Relaxed structures: ZrPt6Zn5

One point defect at a time was put into ZrPt6Zn5: Zn vacancy (site 3 of 3); Pt vacancy (next to 4 Pt, 7 Zn and 1 Zr). The perfect cell has 36 atoms. Its lattice was held, and the atoms relaxed.

ZrPt6Zn5 (C2/m), relaxed in r2SCAN:
{"group": "C2/m", "cell": {"a": 4.076, "b": 12.12, "c": 7.226, "beta": 90.0}, "sites": [["Pt", "4i", 0.0011, 0.5, 0.2571], ["Pt", "8j", 0.0009, 0.1688, 0.2572], ["Zn", "2c", 0, 0, 0.5], ["Zn", "4g", 0, 0.3266, 0], ["Zn", "4h", 0, 0.3369, 0.5], ["Zr", "2a", 0, 0, 0]]}

ZrPt6Zn5 (C2/m), relaxed in PBEsol:
{"group": "C2/m", "cell": {"a": 4.045, "b": 12.029, "c": 7.22, "beta": 90.0}, "sites": [["Pt", "4i", 0.001, 0.5, 0.7433], ["Pt", "8j", 0.0008, 0.1688, 0.7433], ["Zn", "2c", 0, 0, 0.5], ["Zn", "4g", 0, 0.3273, 0], ["Zn", "4h", 0, 0.3367, 0.5], ["Zr", "2a", 0, 0, 0]]}

A neutral Zn vacancy (site 3 of 3) in ZrPt6Zn5 (C2/m), 36-atom cell, relaxed in r2SCAN:
35
Lattice="-4.076 0 7.2258 6.114 -6.0599 0 6.114 6.0599 0" pbc="T T T"
Zn 4.076 -3.959 0
Zn 8.157 -3.954 0.03
Zn 6.119 -2.097 0.017
Zr 4.076 -0.003 0
Zr 8.156 0.017 0.045
Zn 4.076 3.949 0
Pt 4.066 -2.049 1.833
Pt 2.027 -0.032 1.82
Pt 6.116 4.016 1.809
Pt 6.113 -4.031 1.879
Pt 8.154 -2.041 1.899
Pt 6.103 0.017 1.883
Pt 10.207 0.013 1.875
Pt 4.077 2.032 1.885
Pt 8.147 2.093 1.859
Zn 4.033 -4.015 3.613
Zn 6.078 -1.982 3.613
Zn 0.084 -0.097 3.615
Zn 3.992 -0.097 3.611
Zn 8.152 0.044 3.613
Zn 2.038 1.93 3.613
Zn 6.157 2.045 3.613
Zn 4.112 4.078 3.613
Pt -2.027 0.017 5.343
Pt -0.001 2.032 5.341
Pt 4.077 2.029 5.347
Pt 2.036 4.019 5.327
Pt 2.043 -3.967 5.366
Pt 0.01 -2.049 5.393
Pt 4.074 -2.044 5.417
Pt 2.049 -0.032 5.406
Pt 6.097 0.013 5.351
Zr 8.148 0.017 7.181
Zn 2.033 2.106 7.195
Zn 4.071 3.963 7.209

A neutral Zn vacancy (site 3 of 3) in ZrPt6Zn5 (C2/m), 36-atom cell, relaxed in PBEsol:
35
Lattice="-4.045 0 7.2197 6.0676 -6.0145 0 6.0676 6.0145 0" pbc="T T T"
Zn 4.045 -3.938 0
Zn 8.096 -3.934 0.027
Zn 6.073 -2.074 0.018
Zr 4.045 -0.004 0
Zr 8.092 0.017 0.041
Zn 4.045 3.93 0
Pt 4.035 -2.033 1.83
Pt 2.013 -0.033 1.822
Pt 6.07 3.986 1.809
Pt 6.067 -4.001 1.874
Pt 8.092 -2.026 1.891
Pt 6.058 0.016 1.879
Pt 10.128 0.013 1.87
Pt 4.046 2.017 1.879
Pt 8.085 2.076 1.856
Zn 4.003 -3.984 3.61
Zn 6.033 -1.969 3.611
Zn 0.078 -0.091 3.612
Zn 3.967 -0.091 3.608
Zn 8.09 0.042 3.61
Zn 2.023 1.919 3.61
Zn 6.11 2.031 3.61
Zn 4.079 4.045 3.609
Pt -2.013 0.016 5.341
Pt 6.052 0.013 5.349
Pt -0.001 2.017 5.341
Pt 4.045 2.014 5.346
Pt 2.021 3.988 5.329
Pt 2.027 -3.939 5.364
Pt 0.01 -2.033 5.389
Pt 4.043 -2.029 5.411
Pt 2.032 -0.033 5.397
Zr 8.088 0.017 7.179
Zn 2.017 2.081 7.193
Zn 4.04 3.94 7.202

A neutral Pt vacancy (next to 4 Pt, 7 Zn and 1 Zr) in ZrPt6Zn5 (C2/m), 36-atom cell, relaxed in r2SCAN:
35
Lattice="-4.076 0 7.2258 6.114 -6.0599 0 6.114 6.0599 0" pbc="T T T"
Zn 8.148 -3.958 0.011
Zr 8.164 0.037 0.035
Zn 6.081 2.096 0.01
Zr 6.121 6.049 0
Zn 8.153 3.893 0.101
Pt 6.14 0.031 1.827
Pt 10.162 0.037 1.842
Pt 6.097 -4.01 1.859
Pt 4.057 -2.071 1.865
Pt 8.157 -2.023 1.874
Pt 2.034 -0.031 1.867
Pt 4.087 2.037 1.875
Pt 6.122 3.982 1.857
Zn 4.036 -4.074 3.582
Zn 2.037 -2.056 3.562
Zn 6.118 -1.968 3.608
Zn 0.008 -0.003 3.61
Zn 4.073 0.009 3.62
Zn 8.147 0.041 3.578
Zn 2.043 1.976 3.612
Zn 6.152 1.974 3.587
Zn 4.072 4.078 3.612
Pt 2.05 -4.01 5.346
Pt 0.002 -2.038 5.343
Pt -2.039 -0.004 5.343
Pt 6.119 0.008 5.349
Pt 4.081 -2.018 5.378
Pt 2.043 0 5.366
Pt -0.008 2.044 5.36
Pt 2.037 4.01 5.384
Pt 4.072 2.067 5.462
Zn 0.037 -3.944 7.215
Zn 2.05 -2.09 7.218
Zr -0.018 -0.015 7.215
Zn -0.013 3.959 7.222

A neutral Pt vacancy (next to 4 Pt, 7 Zn and 1 Zr) in ZrPt6Zn5 (C2/m), 36-atom cell, relaxed in PBEsol:
35
Lattice="-4.045 0 7.2197 6.0676 -6.0145 0 6.0676 6.0145 0" pbc="T T T"
Zn 8.088 -3.935 0.012
Zr 0.01 -0.011 0
Zr 8.1 0.042 0.041
Zn 6.035 2.073 0.007
Zn 8.091 3.866 0.092
Pt 6.084 0.027 1.826
Pt 10.092 0.031 1.841
Pt 6.054 -3.981 1.857
Pt 4.028 -2.053 1.858
Pt 8.094 -2.008 1.869
Pt 2.019 -0.03 1.864
Pt 4.054 2.022 1.865
Pt 6.074 3.953 1.851
Zn 4.002 -4.04 3.578
Zn 2.022 -2.043 3.56
Zn 6.07 -1.954 3.607
Zn 0.009 -0.006 3.609
Zn 4.042 0.007 3.617
Zn 8.084 0.046 3.571
Zn 2.027 1.963 3.61
Zn 6.109 1.961 3.581
Zn 4.043 4.044 3.608
Pt 0.002 -2.027 5.346
Pt -2.025 -0.004 5.338
Pt 2.035 -3.979 5.355
Pt 4.049 -2.002 5.379
Pt 2.028 -0.001 5.366
Pt 6.073 0.011 5.352
Pt -0.009 2.029 5.357
Pt 4.043 2.047 5.444
Pt 2.023 3.981 5.38
Zn 0.034 -3.924 7.215
Zn 2.034 -2.064 7.216
Zr -0.02 -0.015 7.205
Zn -0.013 3.94 7.215
